Crystal record: Sr3Ni2O5 (Cm)

The starting structure is that of Sr3Fe2O5 (Immm), with Fe replaced by Ni.

Method
VASP relaxed the atoms and the lattice in PBE+U, with PBE PAW potentials (O, Ni_pv, Sr_sv), a 520 eV cutoff, Gaussian smearing of 0.05 eV, U = 6.2 eV on Ni d and 6×6×6 k-points along the computed cell's own vectors. r2SCAN was run once at that geometry, with no U, from the same starting spins. The spins are collinear and spin–orbit coupling is left out, so no moment has an orbital part. An atom's moment is the part within a sphere round it, so the atoms' moments needn't add up to the cell's. In a test, such moments on V to Ni lay typically 0.2 to 0.4 μB from measured ordered moments. In a test, a search of spin orders like the one below ended with antiparallel spins for three in four known antiferromagnets, and with parallel ones for seven in eight ferromagnets.

Computing times, on virtual CPUs of a shared Intel Xeon server
Method | k-points | Work | Runs | Total CPU time
PBE+U (VASP) | 6×6×6 | 1 cell of 10 atoms, relaxed | 20 | 13 h
r2SCAN (VASP) | 6×6×6 | 1 cell of 10 atoms, fixed geometry | 1 | 78 min
A total includes any relaxation, mostly from another method's geometry, and further runs for band edges, spin states, other properties or references, whose cells and meshes can differ.

The relaxed crystal lies within 0.1 Å of the higher symmetry Imm2. In a test of crystals so near a higher symmetry, about one in twenty had stopped over 1 meV per atom short of its minimum. The PBE+U formation energy is against the pure elements, each relaxed by the same method but with no U on Ni. It includes the fitted corrections of Wang et al. (2021) that the Materials Project uses: −0.687 eV for each O and −2.541 eV for each Ni. In a test on known compounds, such values lay typically 0.05 eV per atom from measured enthalpies, and over 0.18 in one case of ten. It doesn't show whether the crystal is stable against other compounds.

Results
Net spin moment of the 10-atom cell: PBE+U gives 4.00 μB, r2SCAN gives 1.99 μB
Formation energy: PBE+U gives −2.219 eV/atom
Volume: PBE+U gives 14.68 Å³ per atom

In PBE+U the state given has parallel spins, and a gap at the computed k-points. Its spins started with sizes of 3 μB on Ni. The crystal was first relaxed from a start with parallel spins, and two other patterns of signs were then tried at that geometry. The first state was taken further. The nearest other had antiparallel spins that cancel, and lay 118 meV per atom of Ni above it. An order that wasn't tried may lie lower. While the symmetry was kept, the lowest of these states had partly filled d levels and no gap. So it was relaxed again with no symmetry, which lets the d orbitals fill otherwise. That lowered it by 92 meV per atom, and gave the structure and values here. The orders weren't compared again. Any distortions of under 0.02 Å were then averaged out. The crystal started in the space group Immm and ended in Cm. That change may belong to this one state at 0 K, and need not be seen in a sample. r2SCAN reached another spin state than PBE+U did.

Structure
The crystal is monoclinic (Cm). Its 10-atom cell in extended XYZ format, in Å:
10
Lattice="-3.5168 0 0.0001 0 3.9112 0 1.7585 -1.9556 -10.67" pbc="T T T"
O -1.716 1.941 -6.564
O 0.046 -0.015 -4.126
O -1.897 -0.015 -8.625
O -0.129 1.941 -2.065
O -3.317 3.896 -0.01
Ni -1.757 1.941 -8.62
Ni 0.008 -0.015 -2.071
Sr -1.768 1.941 -4.046
Sr -0.013 -0.015 -6.644
Sr -1.691 1.941 -0.011

Spin moments in μB, in the same order of atoms:
PBE+U: 0.05 0.05 0.11 0.11 0.06 1.76 1.76 0.00 0.00 0.00
r2SCAN: 0.00 0.00 0.09 0.08 −0.04 0.94 0.95 0.00 0.00 0.00